Relaxed structures: In3NPAs

The amount of Sn in In3NPAs was varied, by putting it in place of one In atom (next to 1 As and 3 P) in cells of 36 and 12 atoms. In each cell the atoms and the lattice relaxed.

In3NPAs (P3m1), relaxed in PBE (VASP):
{"group": "P3m1", "cell": {"a": 4.059, "c": 19.931}, "sites": [["As", "1a", 0, 0, 0.0648], ["As", "1c", "2/3", "1/3", 0.5225], ["In", "1a", 0, 0, 0.2008], ["In", "1a", 0, 0, 0.4664], ["In", "1a", 0, 0, 0.8329], ["In", "1c", "2/3", "1/3", 0.0095], ["In", "1c", "2/3", "1/3", 0.3327], ["In", "1c", "2/3", "1/3", 0.6561], ["N", "1a", 0, 0, 0.356], ["N", "1c", "2/3", "1/3", 0.2243], ["P", "1a", 0, 0, 0.7035], ["P", "1c", "2/3", "1/3", 0.8805]]}

In3NPAs (P3m1), relaxed in LDA (CP2K):
{"group": "P3m1", "cell": {"a": 3.966, "c": 19.573}, "sites": [["As", "1a", 0, 0, 0.0657], ["As", "1c", "2/3", "1/3", 0.5224], ["In", "1a", 0, 0, 0.2009], ["In", "1a", 0, 0, 0.4658], ["In", "1a", 0, 0, 0.8329], ["In", "1c", "2/3", "1/3", 0.01], ["In", "1c", "2/3", "1/3", 0.3328], ["In", "1c", "2/3", "1/3", 0.6555], ["N", "1a", 0, 0, 0.3553], ["N", "1c", "2/3", "1/3", 0.2239], ["P", "1a", 0, 0, 0.7038], ["P", "1c", "2/3", "1/3", 0.8812]]}

Sn substituting for In (next to 1 As and 3 P) in In3NPAs (P3m1), 5.56% Sn, relaxed in r2SCAN (VASP):
{"group": "P31m", "cell": {"a": 6.966, "c": 19.781}, "sites": [["As", "1a", 0, 0, 0.4778], ["As", "2b", "1/3", "2/3", 0.478], ["As", "3c", 0, 0.3348, 0.9355], ["In", "1a", 0, 0, 0.6683], ["In", "1a", 0, 0, 0.9863], ["In", "2b", "1/3", "2/3", 0.3471], ["In", "2b", "1/3", "2/3", 0.6684], ["In", "2b", "1/3", "2/3", 0.9885], ["In", "3c", 0, 0.3309, 0.1644], ["In", "3c", 0, 0.3335, 0.7999], ["In", "3c", 0, 0.336, 0.5346], ["N", "1a", 0, 0, 0.7767], ["N", "2b", "1/3", "2/3", 0.7767], ["N", "3c", 0, 0.3329, 0.6433], ["P", "1a", 0, 0, 0.1171], ["P", "2b", "1/3", "2/3", 0.1195], ["P", "3c", 0, 0.3304, 0.296], ["Sn", "1a", 0, 0, 0.346]]}

Sn substituting for In (next to 1 As and 3 P) in In3NPAs (P3m1), 5.56% Sn, relaxed in PBE (VASP):
{"group": "P31m", "cell": {"a": 7.044, "c": 19.99}, "sites": [["As", "1a", 0, 0, 0.522], ["As", "2b", "1/3", "2/3", 0.522], ["As", "3c", 0, 0.6651, 0.0641], ["In", "1a", 0, 0, 0.0132], ["In", "1a", 0, 0, 0.332], ["In", "2b", "1/3", "2/3", 0.0109], ["In", "2b", "1/3", "2/3", 0.3319], ["In", "2b", "1/3", "2/3", 0.6532], ["In", "3c", 0, 0.6637, 0.4657], ["In", "3c", 0, 0.6664, 0.2], ["In", "3c", 0, 0.6693, 0.8355], ["N", "1a", 0, 0, 0.2236], ["N", "2b", "1/3", "2/3", 0.2237], ["N", "3c", 0, 0.6673, 0.3571], ["P", "1a", 0, 0, 0.8825], ["P", "2b", "1/3", "2/3", 0.88], ["P", "3c", 0, 0.6695, 0.704], ["Sn", "1a", 0, 0, 0.6542]]}

Sn substituting for In (next to 1 As and 3 P) in In3NPAs (P3m1), 5.56% Sn, relaxed in LDA (CP2K):
{"group": "P31m", "cell": {"a": 6.883, "c": 19.605}, "sites": [["As", "1a", 0, 0, 0.5226], ["As", "2b", "1/3", "2/3", 0.5217], ["As", "3c", 0, 0.6646, 0.0649], ["In", "1a", 0, 0, 0.0138], ["In", "1a", 0, 0, 0.3321], ["In", "2b", "1/3", "2/3", 0.0109], ["In", "2b", "1/3", "2/3", 0.3321], ["In", "2b", "1/3", "2/3", 0.6526], ["In", "3c", 0, 0.6645, 0.4654], ["In", "3c", 0, 0.6663, 0.2002], ["In", "3c", 0, 0.6697, 0.8351], ["N", "1a", 0, 0, 0.2232], ["N", "2b", "1/3", "2/3", 0.2234], ["N", "3c", 0, 0.6673, 0.3564], ["P", "1a", 0, 0, 0.8836], ["P", "2b", "1/3", "2/3", 0.8805], ["P", "3c", 0, 0.6701, 0.704], ["Sn", "1a", 0, 0, 0.6541]]}

Sn substituting for In (next to 1 As and 3 P) in In3NPAs (P3m1), 16.7% Sn, relaxed in r2SCAN (VASP):
12
Lattice="2.0144 -3.489 0 -4.0288 0 0 0 0 -19.9165" pbc="T T T"
P -2.014 -1.163 -17.616
In 0 -2.326 -16.722
P 0 -2.326 -14.109
Sn -2.014 -1.163 -13.004
As -2.014 -1.163 -10.307
In 0 -2.326 -9.171
N 0 -2.326 -7.009
In -2.014 -1.163 -6.577
N -2.014 -1.163 -4.438
In 0 -2.326 -4
As 0 -2.326 -1.318
In -2.014 -1.163 -0.291

Sn substituting for In (next to 1 As and 3 P) in In3NPAs (P3m1), 16.7% Sn, relaxed in PBE (VASP):
12
Lattice="2.0393 -3.5322 0 -4.0786 0 0 0 0 -20.1028" pbc="T T T"
P -2.039 -1.177 -17.76
In 0 -2.355 -16.867
P 0 -2.355 -14.222
Sn -2.039 -1.177 -13.129
As -2.039 -1.177 -10.421
In 0 -2.355 -9.277
N 0 -2.355 -7.104
In -2.039 -1.177 -6.647
N -2.039 -1.177 -4.484
In 0 -2.355 -4.037
As 0 -2.355 -1.313
In -2.039 -1.177 -0.278

Sn substituting for In (next to 1 As and 3 P) in In3NPAs (P3m1), 16.7% Sn, relaxed in LDA (CP2K) (doubtful: the pseudopotential, basis or grid may have caused an error):
12
Lattice="1.991 -3.4485 0 -3.982 0 0 0 0 -19.6727" pbc="T T T"
P -1.991 -1.15 -17.371
In 0 -2.299 -16.473
P 0 -2.299 -13.883
Sn -1.991 -1.15 -12.839
As -1.991 -1.15 -10.239
In 0 -2.299 -9.109
N 0 -2.299 -6.969
In -1.991 -1.15 -6.517
N -1.991 -1.15 -4.386
In 0 -2.299 -3.943
As 0 -2.299 -1.293
In -1.991 -1.15 -0.259
